Relaxed structures: Y3Zn

One point defect at a time was put into Y3Zn: Y vacancy (4-fold site); Zn interstitial; O interstitial. The perfect cell has 32 atoms. Its lattice was held, and the atoms relaxed.

Y3Zn (P4/mmm), relaxed in PBEsol:
{"group": "P4/mmm", "cell": {"a": 3.522, "c": 8.535}, "sites": [["Y", "1a", 0, 0, 0], ["Y", "2h", 0.5, 0.5, 0.2958], ["Zn", "1b", 0, 0, 0.5]]}

A neutral Y vacancy (4-fold site) in Y3Zn (P4/mmm), 32-atom cell, relaxed in r2SCAN:
{"group": "I4mm", "cell": {"a": 10.119, "c": 17.659}, "sites": [["Y", "2a", 0, 0, 0.3445], ["Y", "2a", 0, 0, 0.65], ["Y", "2a", 0, 0, 0.8509], ["Y", "4b", 0, 0.5, 0.1509], ["Y", "4b", 0, 0.5, 0.3483], ["Y", "8c", 0.2445, 0.2445, 0.1528], ["Y", "8c", 0.2489, 0.2489, 0.8502], ["Y", "8d", 0, 0.2506, 0.5018], ["Y", "8d", 0, 0.2535, 0.9977], ["Zn", "8d", 0, 0.2463, 0.2506], ["Zn", "8d", 0, 0.2473, 0.749]]}

A neutral Y vacancy (4-fold site) in Y3Zn (P4/mmm), 32-atom cell, relaxed in PBEsol:
{"group": "I4mm", "cell": {"a": 9.962, "c": 17.069}, "sites": [["Y", "2a", 0, 0, 0.3484], ["Y", "2a", 0, 0, 0.647], ["Y", "2a", 0, 0, 0.8521], ["Y", "4b", 0, 0.5, 0.1483], ["Y", "4b", 0, 0.5, 0.3513], ["Y", "8c", 0.2464, 0.2464, 0.1503], ["Y", "8c", 0.2491, 0.2491, 0.8527], ["Y", "8d", 0, 0.2509, 0.5014], ["Y", "8d", 0, 0.2525, 0.9986], ["Zn", "8d", 0, 0.2442, 0.2494], ["Zn", "8d", 0, 0.2477, 0.749]]}

A neutral Zn interstitial in Y3Zn (P4/mmm), 32-atom cell, relaxed in r2SCAN:
{"group": "I4/mmm", "cell": {"a": 10.119, "c": 17.659}, "sites": [["Y", "4e", 0, 0, 0.1497], ["Y", "4e", 0, 0, 0.3408], ["Y", "8g", 0, 0.5, 0.1537], ["Y", "8i", 0, 0.2414, 0], ["Y", "8j", 0, 0.2762, 0.5], ["Y", "16m", 0.248, 0.248, 0.3501], ["Zn", "2b", 0, 0, 0.5], ["Zn", "16n", 0, 0.25, 0.2498]]}

A neutral Zn interstitial in Y3Zn (P4/mmm), 32-atom cell, relaxed in PBEsol:
{"group": "I4/mmm", "cell": {"a": 9.962, "c": 17.069}, "sites": [["Y", "4e", 0, 0, 0.1456], ["Y", "4e", 0, 0, 0.3385], ["Y", "8g", 0, 0.5, 0.1509], ["Y", "8i", 0, 0.2434, 0], ["Y", "8j", 0, 0.2768, 0.5], ["Y", "16m", 0.2474, 0.2474, 0.3528], ["Zn", "2b", 0, 0, 0.5], ["Zn", "16n", 0, 0.2514, 0.2478]]}

A neutral O interstitial in Y3Zn (P4/mmm), 32-atom cell, relaxed in r2SCAN:
{"group": "I4/mmm", "cell": {"a": 10.119, "c": 17.659}, "sites": [["O", "2b", 0, 0, 0.5], ["Y", "4e", 0, 0, 0.1518], ["Y", "4e", 0, 0, 0.3615], ["Y", "8g", 0, 0.5, 0.152], ["Y", "8i", 0, 0.2515, 0], ["Y", "8j", 0, 0.2425, 0.5], ["Y", "16m", 0.2484, 0.2484, 0.1518], ["Zn", "16n", 0, 0.2456, 0.2527]]}

A neutral O interstitial in Y3Zn (P4/mmm), 32-atom cell, relaxed in PBEsol:
{"group": "I4/mmm", "cell": {"a": 9.962, "c": 17.069}, "sites": [["O", "2b", 0, 0, 0.5], ["Y", "4e", 0, 0, 0.1483], ["Y", "4e", 0, 0, 0.3611], ["Y", "8g", 0, 0.5, 0.149], ["Y", "8i", 0, 0.2504, 0], ["Y", "8j", 0, 0.2439, 0.5], ["Y", "16m", 0.2478, 0.2478, 0.1493], ["Zn", "16n", 0, 0.2466, 0.2528]]}
